Relaxed structures: Ba2HfZrO6

In Ba2HfZrO6 at 1.5 GPa, every Zr atom was replaced by Ti or Sn. Each began in the structure of Ba2HfZrO6, and the atoms and the lattice relaxed at 1.5 GPa within its symmetry.

Ba2HfZrO6 (P4/mmm), at 1.5 GPa, relaxed in revPBE (GPAW):
{"group": "P4/mmm", "cell": {"a": 4.23, "c": 8.461}, "sites": [["Ba", "2h", 0.5, 0.5, 0.2501], ["Hf", "1b", 0, 0, 0.5], ["O", "2e", 0, 0.5, 0.5], ["O", "2f", 0, 0.5, 0], ["O", "2g", 0, 0, 0.2503], ["Zr", "1a", 0, 0, 0]]}

Ba2HfTiO6 (P4/mmm), at 1.5 GPa, relaxed in PBEsol (VASP):
{"group": "P4/mmm", "cell": {"a": 4.064, "c": 8.062}, "sites": [["Ba", "2h", 0.5, 0.5, 0.2408], ["Hf", "1b", 0, 0, 0.5], ["O", "2e", 0, 0.5, 0.5], ["O", "2f", 0, 0.5, 0], ["O", "2g", 0, 0, 0.2404], ["Ti", "1a", 0, 0, 0]]}

Ba2HfTiO6 (P4/mmm), at 1.5 GPa, relaxed in revPBE (GPAW):
{"group": "P4/mmm", "cell": {"a": 4.154, "c": 8.229}, "sites": [["Ba", "2h", 0.5, 0.5, 0.2401], ["Hf", "1b", 0, 0, 0.5], ["O", "2e", 0, 0.5, 0.5], ["O", "2f", 0, 0.5, 0], ["O", "2g", 0, 0, 0.2396], ["Ti", "1a", 0, 0, 0]]}
